Relaxed structures: Ba2SnO4

In Ba2SnO4, one Ba atom in 10 was replaced by Sr or Y. All runs used one cell of 35 atoms, in which the atoms and the lattice relaxed.

Sr substituting for Ba in Ba2SnO4 (I4/mmm), 1 in 10, relaxed in r2SCAN:
{"group": "I4", "cell": {"a": 9.275, "c": 13.252}, "sites": [["Ba", "2a", 0, 0, 0.9535], ["Ba", "8c", 0.0993, 0.2989, 0.453], ["Ba", "8c", 0.1019, 0.2999, 0.7465], ["O", "2a", 0, 0, 0.4401], ["O", "2a", 0, 0, 0.7545], ["O", "4b", 0, 0.5, 0.1025], ["O", "8c", 0.0987, 0.803, 0.1015], ["O", "8c", 0.0988, 0.3003, 0.9448], ["O", "8c", 0.0991, 0.2941, 0.2561], ["O", "8c", 0.1005, 0.8001, 0.5996], ["Sn", "2a", 0, 0, 0.5983], ["Sn", "8c", 0.0994, 0.2992, 0.1005], ["Sr", "2a", 0, 0, 0.2408]]}

Sr substituting for Ba in Ba2SnO4 (I4/mmm), 1 in 10, relaxed in PBEsol:
{"group": "I4", "cell": {"a": 9.261, "c": 13.102}, "sites": [["Ba", "2a", 0, 0, 0.9539], ["Ba", "8c", 0.0996, 0.2993, 0.4533], ["Ba", "8c", 0.1016, 0.2996, 0.7461], ["O", "2a", 0, 0, 0.4377], ["O", "2a", 0, 0, 0.756], ["O", "4b", 0, 0.5, 0.1019], ["O", "8c", 0.0986, 0.8033, 0.1024], ["O", "8c", 0.0986, 0.2996, 0.9429], ["O", "8c", 0.0997, 0.2957, 0.258], ["O", "8c", 0.1005, 0.8001, 0.5991], ["Sn", "2a", 0, 0, 0.5978], ["Sn", "8c", 0.0994, 0.2993, 0.1005], ["Sr", "2a", 0, 0, 0.2415]]}

Sr substituting for Ba in Ba2SnO4 (I4/mmm), 1 in 10, relaxed in HSE06:
{"group": "I4", "cell": {"a": 9.262, "c": 13.203}, "sites": [["Ba", "2a", 0, 0, 0.7538], ["Ba", "8c", 0.0992, 0.2988, 0.2532], ["Ba", "8c", 0.102, 0.2998, 0.5462], ["O", "2a", 0, 0, 0.2406], ["O", "2a", 0, 0, 0.5545], ["O", "4b", 0, 0.5, 0.4025], ["O", "8c", 0.0988, 0.8029, 0.9015], ["O", "8c", 0.0988, 0.3004, 0.7448], ["O", "8c", 0.0992, 0.2944, 0.056], ["O", "8c", 0.1005, 0.8001, 0.3995], ["Sn", "2a", 0, 0, 0.3984], ["Sn", "8c", 0.0994, 0.2993, 0.9005], ["Sr", "2a", 0, 0, 0.0407]]}

Y substituting for Ba in Ba2SnO4 (I4/mmm), 1 in 10, relaxed in r2SCAN:
{"group": "I4", "cell": {"a": 9.273, "c": 13.389}, "sites": [["Ba", "2a", 0, 0, 0.954], ["Ba", "8c", 0.0949, 0.2905, 0.4535], ["Ba", "8c", 0.1147, 0.3033, 0.7482], ["O", "2a", 0, 0, 0.4036], ["O", "2a", 0, 0, 0.7654], ["O", "4b", 0, 0.5, 0.1183], ["O", "8c", 0.085, 0.2547, 0.2539], ["O", "8c", 0.0972, 0.3158, 0.9436], ["O", "8c", 0.1002, 0.7942, 0.6072], ["O", "8c", 0.1008, 0.8021, 0.0897], ["Sn", "2a", 0, 0, 0.6138], ["Sn", "8c", 0.0956, 0.2983, 0.099], ["Y", "2a", 0, 0, 0.2459]]}

Y substituting for Ba in Ba2SnO4 (I4/mmm), 1 in 10, relaxed in PBEsol:
{"group": "I4", "cell": {"a": 9.271, "c": 13.2}, "sites": [["Ba", "2a", 0, 0, 0.7541], ["Ba", "8c", 0.094, 0.2934, 0.2539], ["Ba", "8c", 0.1176, 0.3013, 0.5474], ["O", "2a", 0, 0, 0.215], ["O", "2a", 0, 0, 0.5657], ["O", "4b", 0, 0.5, 0.4239], ["O", "8c", 0.0838, 0.247, 0.0559], ["O", "8c", 0.0953, 0.3206, 0.7409], ["O", "8c", 0.0983, 0.7945, 0.4062], ["O", "8c", 0.1028, 0.7995, 0.8853], ["Sn", "2a", 0, 0, 0.4105], ["Sn", "8c", 0.0951, 0.2983, 0.8987], ["Y", "2a", 0, 0, 0.0537]]}
